Crystal record: Ba5Sb2OTe (P4/mmm)

Ba5Sb2OTe was derived from Ba5Sb2OSe (P4/mmm) by replacing Se by Te.

Method
HSE06: hybrid DFT (VASP), gave the structure
r2SCAN: meta-GGA DFT (VASP), relaxed for itself
MACE-MPA-0: machine-learned potential, relaxed for itself

Computing times, on virtual CPUs of a shared AMD EPYC server
Method | k-points | One run
HSE06 (VASP) | 4×4×2 | not given
r2SCAN (VASP) | 5×5×2 | not given
TASK (GPAW) | 5×5×2 | 4.1 min on 6 CPUs
MVS (VASP) | 5×5×2 | not given
r2SCAN0 (VASP) | 3×3×1 | not given
MACE-MPA-0 | n/a | under 1 s on 1 CPU
One run is the wall time to compute the 9-atom cell from scratch, at fixed geometry with those k-points, plus any analysis of its bands, orbitals and charges, which differs between methods. Semilocal runs correct the energies, forces and stresses of HSE06 (VASP) for a coarse k-mesh, and a single run's time leaves them out.

Spin-orbit coupling is left out of the properties listed below, though the crystal holds Sb and Te. The HSE06 k-mesh is coarse, which can put its gap about 0.05 eV off.

Structure
The crystal is tetragonal (P4/mmm). Its primitive cell in POSCAR format:
Ba5Sb2OTe
1.0
5.2044 0 0
0 5.2044 0
0 0 12.7887
O Te Sb Ba
1 1 2 5
Direct
0.5 0.5 0.5
0.5 0.5 0
0 0 0.2976
0 0 0.7024
0 0 0
0 0.5 0.5
0.5 0 0.5
0.5 0.5 0.2616
0.5 0.5 0.7384

Stability
At 0 K, PBEsol in the program VASP finds it unstable, with imaginary vibration at the zone centre (down to 64i cm⁻¹).

Properties
Property | Method and value
Band gap (eV) | HSE06 gives 1.10, r2SCAN gives 0.87
Formation energy (eV/atom) | HSE06 gives −1.739, r2SCAN gives −1.839, MACE-MPA-0 gives −1.565
Volume per atom (Å³) | HSE06 gives 38.49, r2SCAN gives 38.78, MACE-MPA-0 gives 39.39
Bulk modulus (GPa) | MACE-MPA-0 gives 32
Harmonic-mean electron mass (m_e) | r2SCAN gives 0.266

In HSE06 the gap is direct; the valence edge is mainly Sb p; the conduction edge is mainly Ba d. r2SCAN0 typically makes a semiconductor's gap 0.7 eV too wide. The hybrid r2SCAN0 in the program VASP disagrees on the band gap, giving 1.90 eV. TASK in the program GPAW disagrees on the band gap, giving 1.66 eV.